Crystal record: Mn4PdFe (Amm2)

This crystal was derived from Co4PdNi (Amm2; itself made from Co by substitution) by replacing Co by Mn, then replacing Ni by Fe.

How was it computed?
We optimised the atoms and lattice with plane-wave PBEsol in VASP, keeping the symmetry. We then ran TASK (VASP) on the result. For comparison we relaxed it with the machine-learned potential MACE-MPA-0.

Computing times, on virtual CPUs of a shared Intel Xeon server
Method | k-points | One run
PBEsol (VASP) | 15×10×15 | not given
TASK (VASP) | 15×10×15 | not given
MACE-MPA-0 | n/a | under 1 s on 1 CPU
PBEsol+DMFT (w2dynamics) | 14×8×14 | 14 min on 16 CPUs
One run is the wall time to compute the 6-atom cell from scratch, at fixed geometry with those k-points, plus any analysis of its bands, orbitals and charges, which differs between methods. DMFT's k-points and times are for primitive cells, which can have fewer atoms, and one run covers its bands and all the iterations of its loop.

The formation energy's elemental references include antiferromagnetic fcc Mn. TASK is a meta-GGA for band gaps, whose exchange depends strongly on the kinetic energy density, with LDA correlation. The density of states is a broadened average over interpolated bands, and can be 20% or more from the value at the Fermi level itself. The spins were started parallel, and another order may lie lower.

Where are the atoms?
The crystal is orthorhombic (Amm2). Its primitive cell in POSCAR format:
Mn4PdFe
1.0
0 -2.5278 0
4.0036 0 0
0 1.2639 6.594
Mn Fe Pd
4 1 1
Direct
0.4387 0 0.8775
0.8871 0.5 0.7743
0.7849 0 0.5698
0.2307 0.5 0.4615
0.5469 0.5 0.0937
0.1117 0 0.2233

What is known of its stability?
At 0 K, MACE-MPA-0 finds no imaginary vibration in a supercell of 48 atoms. In PBEsol it is unstable against its elements.

What does the calculation predict?
Property | Method and value
Formation energy (eV/atom) | MACE-MPA-0 gives 0.056
Spin moment per atom (μB) | TASK gives 2.89
Volume per atom (Å³) | MACE-MPA-0 gives 12.16
Bulk modulus (GPa) | MACE-MPA-0 gives 105
Density of states at E_F (states/eV per atom) | TASK gives 0.55

Dynamical mean-field theory (PBEsol+DMFT in w2dynamics; U = 6.6 eV and J = 0.82 eV on Fe d; U = 6 eV and J = 0.76 eV on Mn d; U = 5.1 eV and J = 0.7 eV on Pd d) describes the paramagnet at 600 K. Such results depend on U and J. The paramagnet is a Fermi liquid. It has a mass enhancement of 1.9 and unscreened d moments of up to 1.0 μB.